Relaxed structures: Pd4AuAgSn4

Shear strain was applied to Pd4AuAgSn4 between [100] and [010]. The strain is the decrease of the right angle between them, in hundredths of a radian. Indices refer to the conventional cell of the ordered crystal (Pm). On the hexagonal axes of the simpler crystal in which Ag and Au aren't told apart, [010] is of the type <11-20> and [100] is of the type <0001>. Only the atoms relaxed in the strained cells.

Pd4AuAgSn4 (Pm), +1.5% shear strain between [100] and [010], relaxed in r2SCAN (VASP):
10
Lattice="5.6417 0.0423 -0.0036 -0.0338 -4.4982 0 0.0658 0.0005 -7.7029" pbc="T T T"
Sn 1.823 -2.246 -7.682
Pd 1.257 0.006 -6.422
Sn 4.17 0.026 -6.425
Pd 2.844 -2.246 -5.13
Ag 5.595 -2.194 -5.143
Sn 1.801 -4.483 -3.853
Pd 1.312 -2.232 -2.574
Sn 4.159 -2.202 -2.553
Au 5.497 -4.419 -1.387
Pd 2.781 -0.016 -1.216

Pd4AuAgSn4 (Pm), +1.5% shear strain between [100] and [010], relaxed in LDA (VASP):
10
Lattice="5.5414 0.0417 0.002 -0.0332 -4.4314 0 0.057 0.0004 -7.5936" pbc="T T T"
Sn 1.759 -2.211 -7.577
Pd 1.245 0.008 -6.327
Sn 4.099 0.025 -6.324
Pd 2.787 -2.212 -5.061
Ag 5.497 -2.161 -5.066
Sn 1.745 -4.416 -3.795
Pd 1.278 -2.199 -2.54
Sn 4.085 -2.173 -2.522
Au 5.413 -4.358 -1.331
Pd 2.735 -0.012 -1.211

Pd4AuAgSn4 (Pm), +3% shear strain between [100] and [010], relaxed in r2SCAN (VASP):
10
Lattice="5.6417 0.0846 -0.0036 -0.0675 -4.4982 0 0.0658 0.0009 -7.7029" pbc="T T T"
Sn 1.804 -2.241 -7.683
Pd 1.26 0.015 -6.421
Sn 4.171 0.053 -6.429
Pd 2.828 -2.243 -5.13
Ag 5.579 -2.137 -5.144
Sn 1.766 -4.468 -3.851
Pd 1.294 -2.217 -2.573
Sn 4.143 -2.159 -2.559
Au 5.462 -4.347 -1.38
Pd 2.781 -0.027 -1.216

Pd4AuAgSn4 (Pm), +3% shear strain between [100] and [010], relaxed in LDA (VASP):
10
Lattice="5.5414 0.0833 0.002 -0.0663 -4.4314 0 0.057 0.0009 -7.5936" pbc="T T T"
Sn 1.742 -2.205 -7.577
Pd 1.246 0.017 -6.326
Sn 4.1 0.052 -6.327
Pd 2.771 -2.208 -5.059
Ag 5.481 -2.106 -5.066
Sn 1.71 -4.402 -3.794
Pd 1.262 -2.183 -2.538
Sn 4.07 -2.134 -2.527
Au 5.378 -4.291 -1.328
Pd 2.734 -0.019 -1.211

Pd4AuAgSn4 (Pm), +4.5% shear strain between [100] and [010], relaxed in r2SCAN (VASP):
10
Lattice="5.6417 0.1269 -0.0036 -0.1013 -4.4982 0.0001 0.0658 0.0014 -7.7029" pbc="T T T"
Sn 1.784 -2.233 -7.684
Pd 1.263 0.026 -6.419
Sn 4.173 0.082 -6.434
Pd 2.811 -2.24 -5.129
Ag 5.563 -2.08 -5.143
Sn 1.732 -4.455 -3.85
Pd 1.274 -2.202 -2.573
Sn 4.129 -2.119 -2.567
Au 5.426 -4.282 -1.37
Pd 2.779 -0.033 -1.217

Pd4AuAgSn4 (Pm), +4.5% shear strain between [100] and [010], relaxed in LDA (VASP):
10
Lattice="5.5414 0.125 0.002 -0.0995 -4.4314 0 0.057 0.0013 -7.5936" pbc="T T T"
Sn 1.723 -2.196 -7.577
Pd 1.248 0.028 -6.324
Sn 4.101 0.079 -6.332
Pd 2.754 -2.203 -5.059
Ag 5.464 -2.051 -5.065
Sn 1.677 -4.387 -3.793
Pd 1.246 -2.168 -2.538
Sn 4.056 -2.096 -2.534
Au 5.343 -4.228 -1.323
Pd 2.733 -0.023 -1.209
